Relaxed structures: Au3Ag2In

Films of Au3Ag2In with (11-20) faces were cut to different thicknesses. Each has the bulk's composition, and bare surfaces. Indices refer to the conventional cell of the ordered crystal (P-6m2). The in-plane lattice was held at the bulk's, and all atoms relaxed.

The (11-20) surface of Au3Ag2In (P-6m2), 4.4 Å film, relaxed in r2SCAN:
18
Lattice="14.1419 0 0 0 5.1918 0 0 0 15.9625" pbc="T T F"
In 7.071 4.459 6.176
Au 0 0.727 6.587
Ag 4.654 0.769 6.592
Ag 9.487 0.769 6.592
Au 2.331 4.407 6.592
Au 11.811 4.407 6.592
Au 2.334 1.797 7.981
Au 11.808 1.797 7.981
In 7.071 1.917 7.981
Au 0 3.324 7.981
Ag 4.657 3.407 7.981
Ag 9.485 3.407 7.981
Au 0 0.727 9.376
Ag 4.654 0.769 9.371
Ag 9.487 0.769 9.371
Au 2.331 4.407 9.371
Au 11.811 4.407 9.371
In 7.071 4.459 9.787

The (11-20) surface of Au3Ag2In (P-6m2), 4.4 Å film, relaxed in PBEsol:
18
Lattice="13.9908 0 0 0 5.1317 0 0 0 15.9625" pbc="T T F"
In 6.995 4.396 6.218
Au 0 0.727 6.604
Ag 4.612 0.768 6.606
Ag 9.378 0.768 6.606
Au 2.31 4.352 6.609
Au 11.681 4.352 6.609
Au 2.313 1.774 7.981
Au 11.678 1.774 7.981
In 6.995 1.872 7.981
Au 0 3.295 7.981
Ag 4.619 3.372 7.981
Ag 9.372 3.372 7.981
Au 0 0.727 9.358
Ag 4.612 0.768 9.357
Ag 9.378 0.768 9.357
Au 2.31 4.352 9.353
Au 11.681 4.352 9.353
In 6.995 4.396 9.744

The (11-20) surface of Au3Ag2In (P-6m2), 5.9 Å film, relaxed in r2SCAN:
24
Lattice="14.1419 0 0 0 5.1918 0 0 0 17.4437" pbc="T T F"
In 7.071 4.286 5.978
Ag 4.784 0.716 6.624
Ag 9.358 0.716 6.624
Au 0 0.666 7.026
Au 2.42 4.549 7.034
Au 11.721 4.549 7.034
Au 0 3.258 7.282
Au 2.435 1.953 7.356
Au 11.706 1.953 7.356
In 7.071 1.749 7.808
Ag 4.781 3.377 7.927
Ag 9.361 3.377 7.927
Ag 4.781 0.781 9.517
Ag 9.361 0.781 9.517
In 7.071 4.345 9.635
Au 2.435 4.549 10.088
Au 11.706 4.549 10.088
Au 0 0.662 10.162
Au 2.42 1.953 10.41
Au 11.721 1.953 10.41
Au 0 3.262 10.418
Ag 4.784 3.312 10.82
Ag 9.358 3.312 10.82
In 7.071 1.69 11.465

The (11-20) surface of Au3Ag2In (P-6m2), 5.9 Å film, relaxed in PBEsol:
24
Lattice="13.9908 0 0 0 5.1317 0 0 0 17.4437" pbc="T T F"
In 6.995 4.346 6.145
Ag 4.685 0.767 6.647
Ag 9.306 0.767 6.647
Au 0 0.636 6.949
Au 2.382 4.408 6.872
Au 11.609 4.408 6.872
Au 0 3.198 7.509
Au 2.394 1.835 7.711
Au 11.597 1.835 7.711
In 6.995 1.797 7.796
Ag 4.715 3.397 7.948
Ag 9.275 3.397 7.948
Ag 4.715 0.831 9.496
Ag 9.275 0.831 9.496
In 6.995 4.363 9.648
Au 2.394 4.401 9.733
Au 11.597 4.401 9.733
Au 0 0.632 9.935
Au 0 3.202 10.495
Au 2.382 1.842 10.571
Au 11.609 1.842 10.571
Ag 4.685 3.333 10.797
Ag 9.306 3.333 10.797
In 6.995 1.78 11.299

The (11-20) surface of Au3Ag2In (P-6m2), 7.4 Å film, relaxed in r2SCAN:
30
Lattice="14.1419 0 0 0 5.1918 0 0 0 18.9249" pbc="T T F"
In 7.071 4.436 6.049
Ag 4.731 0.755 6.594
Ag 9.411 0.755 6.594
Au 0 0.704 6.715
Au 2.379 4.489 6.735
Au 11.763 4.489 6.735
Au 2.383 1.865 7.584
Au 11.759 1.865 7.584
In 7.071 1.841 7.721
Au 0 3.347 7.948
Ag 4.756 3.43 7.924
Ag 9.386 3.43 7.924
Au 0 0.863 9.462
Ag 4.453 0.876 9.462
Ag 9.689 0.876 9.462
Au 2.387 3.993 9.462
Au 11.755 3.993 9.462
In 7.071 4.463 9.462
Au 0 3.347 10.977
Ag 4.756 3.43 11
Ag 9.386 3.43 11
In 7.071 1.841 11.204
Au 2.383 1.865 11.341
Au 11.759 1.865 11.341
Au 0 0.704 12.21
Au 2.379 4.489 12.19
Au 11.763 4.489 12.19
Ag 4.731 0.755 12.331
Ag 9.411 0.755 12.331
In 7.071 4.436 12.876

The (11-20) surface of Au3Ag2In (P-6m2), 7.4 Å film, relaxed in PBEsol:
30
Lattice="13.9908 0 0 0 5.1317 0 0 0 18.9249" pbc="T T F"
In 6.995 4.412 6.104
Ag 4.614 0.747 6.641
Ag 9.377 0.747 6.641
Au 0 0.708 6.734
Au 2.327 4.358 6.733
Au 11.664 4.358 6.733
In 6.995 1.825 7.685
Au 2.348 1.766 7.922
Au 11.642 1.766 7.922
Au 0 3.309 7.949
Ag 4.674 3.391 7.956
Ag 9.316 3.391 7.956
Au 0 0.843 9.462
Ag 4.658 0.877 9.462
Ag 9.333 0.877 9.462
Au 2.352 4.236 9.462
Au 11.639 4.236 9.462
In 6.995 4.35 9.462
Au 2.348 1.766 11.003
Au 11.642 1.766 11.003
Au 0 3.309 10.976
Ag 4.674 3.391 10.969
Ag 9.316 3.391 10.969
In 6.995 1.825 11.24
Au 0 0.708 12.191
Au 2.327 4.358 12.192
Au 11.664 4.358 12.192
Ag 4.614 0.747 12.284
Ag 9.377 0.747 12.284
In 6.995 4.412 12.821

The (11-20) surface of Au3Ag2In (P-6m2), 8.9 Å film, relaxed in r2SCAN:
36
Lattice="14.1419 0 0 0 5.1918 0 0 0 20.4062" pbc="T T F"
In 7.071 4.509 5.93
Ag 4.644 0.74 6.609
Ag 9.498 0.74 6.609
Au 0 0.66 6.838
Au 2.352 4.395 6.797
Au 11.79 4.395 6.797
In 7.071 1.893 7.475
Au 2.393 1.785 7.916
Au 11.749 1.785 7.916
Au 0 3.274 7.869
Ag 4.725 3.408 7.917
Ag 9.416 3.408 7.917
In 7.071 4.36 9.371
Ag 4.782 0.876 9.47
Ag 9.36 0.876 9.47
Au 0 0.963 9.64
Au 2.45 4.331 9.591
Au 11.692 4.331 9.591
Au 2.45 1.735 10.815
Au 11.692 1.735 10.815
Au 0 3.559 10.766
Ag 4.782 3.472 10.936
Ag 9.36 3.472 10.936
In 7.071 1.764 11.035
Au 0 0.678 12.537
Ag 4.725 0.812 12.489
Ag 9.416 0.812 12.489
Au 2.393 4.381 12.49
Au 11.749 4.381 12.49
In 7.071 4.489 12.931
Au 2.352 1.799 13.609
Au 11.79 1.799 13.609
Au 0 3.255 13.568
Ag 4.644 3.335 13.797
Ag 9.498 3.335 13.797
In 7.071 1.913 14.476

The (11-20) surface of Au3Ag2In (P-6m2), 8.9 Å film, relaxed in PBEsol:
36
Lattice="13.9908 0 0 0 5.1317 0 0 0 20.4062" pbc="T T F"
In 6.995 4.434 5.989
Ag 4.596 0.74 6.652
Ag 9.394 0.74 6.652
Au 0 0.695 6.832
Au 2.32 4.349 6.81
Au 11.67 4.349 6.81
In 6.995 1.85 7.555
Au 0 3.276 7.941
Ag 4.674 3.375 7.941
Ag 9.317 3.375 7.941
Au 2.357 1.767 7.956
Au 11.633 1.767 7.956
In 6.995 4.321 9.377
Ag 4.717 0.874 9.482
Ag 9.273 0.874 9.482
Au 0 0.858 9.604
Au 2.4 4.271 9.576
Au 11.591 4.271 9.576
Au 2.4 1.705 10.83
Au 11.591 1.705 10.83
Au 0 3.424 10.802
Ag 4.717 3.44 10.924
Ag 9.273 3.44 10.924
In 6.995 1.755 11.029
Au 0 0.71 12.465
Ag 4.674 0.809 12.465
Ag 9.317 0.809 12.465
Au 2.357 4.333 12.45
Au 11.633 4.333 12.45
In 6.995 4.415 12.851
Au 2.32 1.784 13.596
Au 11.67 1.784 13.596
Au 0 3.261 13.574
Ag 4.596 3.306 13.755
Ag 9.394 3.306 13.755
In 6.995 1.868 14.417
